Relaxed structures: LaYCu2O2Te2

In LaYCu2O2Te2, one Te atom in 8 (site 1 of 2) was replaced by As, Br or I. All runs used one cell of 32 atoms, in which the atoms and the lattice relaxed.

LaYCu2O2Te2 (P4mm), relaxed in SG4 (VASP):
{"group": "P4mm", "cell": {"a": 4.04, "c": 9.174}, "sites": [["Cu", "2c", 0, 0.5, 0.3767], ["La", "1a", 0, 0, 0.0007], ["O", "2c", 0, 0.5, 0.8662], ["Te", "1a", 0, 0, 0.5596], ["Te", "1b", 0.5, 0.5, 0.1956], ["Y", "1b", 0.5, 0.5, 0.7559]]}

LaYCu2O2Te2 (P4mm), relaxed in r2SCAN+D3(BJ) (our DFT code):
{"group": "P4mm", "cell": {"a": 4.06, "c": 9.3}, "sites": [["Cu", "2c", 0, 0.5, 0.3774], ["La", "1a", 0, 0, 0.9994], ["O", "2c", 0, 0.5, 0.8656], ["Te", "1a", 0, 0, 0.5579], ["Te", "1b", 0.5, 0.5, 0.1979], ["Y", "1b", 0.5, 0.5, 0.7564]]}

As substituting for Te (site 1 of 2) in LaYCu2O2Te2 (P4mm), 1 in 8, relaxed in r2SCAN (our DFT code):
{"group": "I4mm", "cell": {"a": 8.132, "c": 18.668}, "sites": [["As", "2a", 0, 0, 0.2178], ["Cu", "8d", 0, 0.2266, 0.302], ["Cu", "8d", 0, 0.2436, 0.8134], ["La", "2a", 0, 0, 0.0004], ["La", "2a", 0, 0, 0.5054], ["La", "4b", 0, 0.5, 0.002], ["O", "8d", 0, 0.2491, 0.0676], ["O", "8d", 0, 0.2517, 0.5698], ["Te", "2a", 0, 0, 0.721], ["Te", "4b", 0, 0.5, 0.2259], ["Te", "8c", 0.2458, 0.2458, 0.3994], ["Y", "8c", 0.2466, 0.2466, 0.1239]]}

As substituting for Te (site 1 of 2) in LaYCu2O2Te2 (P4mm), 1 in 8, relaxed in PBEsol (our DFT code):
{"group": "I4mm", "cell": {"a": 8.052, "c": 18.315}, "sites": [["As", "2a", 0, 0, 0.2165], ["Cu", "8d", 0, 0.2287, 0.3022], ["Cu", "8d", 0, 0.2457, 0.8136], ["La", "2a", 0, 0, 0.5054], ["La", "2a", 0, 0, 0.9986], ["La", "4b", 0, 0.5, 0.0011], ["O", "8d", 0, 0.2488, 0.0671], ["O", "8d", 0, 0.252, 0.5702], ["Te", "2a", 0, 0, 0.7209], ["Te", "4b", 0, 0.5, 0.2244], ["Te", "8c", 0.2449, 0.2449, 0.4001], ["Y", "8c", 0.2457, 0.2457, 0.125]]}

As substituting for Te (site 1 of 2) in LaYCu2O2Te2 (P4mm), 1 in 8, relaxed in SG4 (VASP):
{"group": "I4mm", "cell": {"a": 8.048, "c": 18.225}, "sites": [["As", "2a", 0, 0, 0.2162], ["Cu", "8d", 0, 0.23, 0.3024], ["Cu", "8d", 0, 0.2474, 0.8134], ["La", "2a", 0, 0, 0.5055], ["La", "2a", 0, 0, 0.9983], ["La", "4b", 0, 0.5, 0.001], ["O", "8d", 0, 0.2488, 0.0669], ["O", "8d", 0, 0.2521, 0.5703], ["Te", "2a", 0, 0, 0.7208], ["Te", "4b", 0, 0.5, 0.2233], ["Te", "8c", 0.2448, 0.2448, 0.4005], ["Y", "8c", 0.2455, 0.2455, 0.1254]]}

As substituting for Te (site 1 of 2) in LaYCu2O2Te2 (P4mm), 1 in 8, relaxed in r2SCAN+D3(BJ) (our DFT code):
{"group": "I4mm", "cell": {"a": 8.093, "c": 18.47}, "sites": [["As", "2a", 0, 0, 0.2172], ["Cu", "8d", 0, 0.2274, 0.302], ["Cu", "8d", 0, 0.2446, 0.8132], ["La", "2a", 0, 0, 0.5051], ["La", "2a", 0, 0, 0.9996], ["La", "4b", 0, 0.5, 0.0015], ["O", "8d", 0, 0.2491, 0.0676], ["O", "8d", 0, 0.2518, 0.5701], ["Te", "2a", 0, 0, 0.7208], ["Te", "4b", 0, 0.5, 0.2251], ["Te", "8c", 0.2456, 0.2456, 0.3996], ["Y", "8c", 0.2463, 0.2463, 0.1248]]}

Br substituting for Te (site 1 of 2) in LaYCu2O2Te2 (P4mm), 1 in 8, relaxed in r2SCAN (our DFT code):
{"group": "I4mm", "cell": {"a": 8.207, "c": 19.147}, "sites": [["Br", "2a", 0, 0, 0.2038], ["Cu", "8d", 0, 0.2318, 0.8108], ["Cu", "8d", 0, 0.3515, 0.3335], ["La", "2a", 0, 0, 0.5001], ["La", "2a", 0, 0, 0.9995], ["La", "4b", 0, 0.5, 0.0019], ["O", "8d", 0, 0.2485, 0.5647], ["O", "8d", 0, 0.2497, 0.0639], ["Te", "2a", 0, 0, 0.7166], ["Te", "4b", 0, 0.5, 0.2126], ["Te", "8c", 0.2497, 0.2497, 0.8987], ["Y", "8c", 0.2482, 0.2482, 0.1173]]}

Br substituting for Te (site 1 of 2) in LaYCu2O2Te2 (P4mm), 1 in 8, relaxed in PBEsol (our DFT code):
{"group": "I4mm", "cell": {"a": 8.129, "c": 18.808}, "sites": [["Br", "2a", 0, 0, 0.2056], ["Cu", "8d", 0, 0.231, 0.8102], ["Cu", "8d", 0, 0.3492, 0.3331], ["La", "2a", 0, 0, 0.4991], ["La", "2a", 0, 0, 0.9989], ["La", "4b", 0, 0.5, 0.0014], ["O", "8d", 0, 0.2483, 0.5647], ["O", "8d", 0, 0.2496, 0.0642], ["Te", "2a", 0, 0, 0.7147], ["Te", "4b", 0, 0.5, 0.2119], ["Te", "8c", 0.249, 0.249, 0.8996], ["Y", "8c", 0.2481, 0.2481, 0.1182]]}

Br substituting for Te (site 1 of 2) in LaYCu2O2Te2 (P4mm), 1 in 8, relaxed in SG4 (VASP):
{"group": "I4mm", "cell": {"a": 8.126, "c": 18.703}, "sites": [["Br", "2a", 0, 0, 0.2074], ["Cu", "8d", 0, 0.2315, 0.8093], ["Cu", "8d", 0, 0.3473, 0.3329], ["La", "2a", 0, 0, 0.4986], ["La", "2a", 0, 0, 0.9991], ["La", "4b", 0, 0.5, 0.0014], ["O", "8d", 0, 0.2482, 0.5645], ["O", "8d", 0, 0.2496, 0.0646], ["Te", "2a", 0, 0, 0.7134], ["Te", "4b", 0, 0.5, 0.2117], ["Te", "8c", 0.2481, 0.2481, 0.9001], ["Y", "8c", 0.2483, 0.2483, 0.1186]]}

Br substituting for Te (site 1 of 2) in LaYCu2O2Te2 (P4mm), 1 in 8, relaxed in r2SCAN+D3(BJ) (our DFT code):
{"group": "I4mm", "cell": {"a": 8.166, "c": 18.931}, "sites": [["Br", "2a", 0, 0, 0.207], ["Cu", "8d", 0, 0.232, 0.81], ["Cu", "8d", 0, 0.3498, 0.3328], ["La", "2a", 0, 0, 0.4992], ["La", "2a", 0, 0, 0.9992], ["La", "4b", 0, 0.5, 0.0016], ["O", "8d", 0, 0.2484, 0.5648], ["O", "8d", 0, 0.2494, 0.0646], ["Te", "2a", 0, 0, 0.7153], ["Te", "4b", 0, 0.5, 0.2119], ["Te", "8c", 0.2495, 0.2495, 0.8988], ["Y", "8c", 0.2483, 0.2483, 0.1184]]}

I substituting for Te (site 1 of 2) in LaYCu2O2Te2 (P4mm), 1 in 8, relaxed in r2SCAN (our DFT code):
{"group": "I4mm", "cell": {"a": 8.231, "c": 19.12}, "sites": [["Cu", "8d", 0, 0.2328, 0.8099], ["Cu", "8d", 0, 0.3522, 0.3339], ["I", "2a", 0, 0, 0.2173], ["La", "2a", 0, 0, 0.4986], ["La", "2a", 0, 0, 0.9995], ["La", "4b", 0, 0.5, 0.0019], ["O", "8d", 0, 0.2479, 0.5636], ["O", "8d", 0, 0.2493, 0.0641], ["Te", "2a", 0, 0, 0.7162], ["Te", "4b", 0, 0.5, 0.212], ["Te", "8c", 0.2487, 0.2487, 0.8985], ["Y", "8c", 0.2495, 0.2495, 0.1164]]}

I substituting for Te (site 1 of 2) in LaYCu2O2Te2 (P4mm), 1 in 8, relaxed in PBEsol (our DFT code):
{"group": "I4mm", "cell": {"a": 8.15, "c": 18.762}, "sites": [["Cu", "8d", 0, 0.2318, 0.8092], ["Cu", "8d", 0, 0.3498, 0.3333], ["I", "2a", 0, 0, 0.2204], ["La", "2a", 0, 0, 0.4973], ["La", "2a", 0, 0, 0.999], ["La", "4b", 0, 0.5, 0.0014], ["O", "8d", 0, 0.2477, 0.5635], ["O", "8d", 0, 0.2492, 0.0645], ["Te", "2a", 0, 0, 0.714], ["Te", "4b", 0, 0.5, 0.2112], ["Te", "8c", 0.2478, 0.2478, 0.8994], ["Y", "8c", 0.2496, 0.2496, 0.1174]]}

I substituting for Te (site 1 of 2) in LaYCu2O2Te2 (P4mm), 1 in 8, relaxed in SG4 (VASP):
{"group": "I4mm", "cell": {"a": 8.147, "c": 18.653}, "sites": [["Cu", "8d", 0, 0.2321, 0.8083], ["Cu", "8d", 0, 0.3476, 0.3328], ["I", "2a", 0, 0, 0.2231], ["La", "2a", 0, 0, 0.4968], ["La", "2a", 0, 0, 0.9992], ["La", "4b", 0, 0.5, 0.0013], ["O", "8d", 0, 0.2476, 0.5633], ["O", "8d", 0, 0.2492, 0.065], ["Te", "2a", 0, 0, 0.7126], ["Te", "4b", 0, 0.5, 0.2109], ["Te", "8c", 0.2469, 0.2469, 0.8999], ["Y", "8c", 0.2499, 0.2499, 0.1179]]}

I substituting for Te (site 1 of 2) in LaYCu2O2Te2 (P4mm), 1 in 8, relaxed in r2SCAN+D3(BJ) (our DFT code):
{"group": "I4mm", "cell": {"a": 8.189, "c": 18.911}, "sites": [["Cu", "8d", 0, 0.233, 0.8091], ["Cu", "8d", 0, 0.3506, 0.3332], ["I", "2a", 0, 0, 0.2201], ["La", "2a", 0, 0, 0.4975], ["La", "2a", 0, 0, 0.9991], ["La", "4b", 0, 0.5, 0.0015], ["O", "8d", 0, 0.2478, 0.5637], ["O", "8d", 0, 0.2491, 0.0647], ["Te", "2a", 0, 0, 0.7149], ["Te", "4b", 0, 0.5, 0.2114], ["Te", "8c", 0.2485, 0.2485, 0.8987], ["Y", "8c", 0.2497, 0.2497, 0.1174]]}
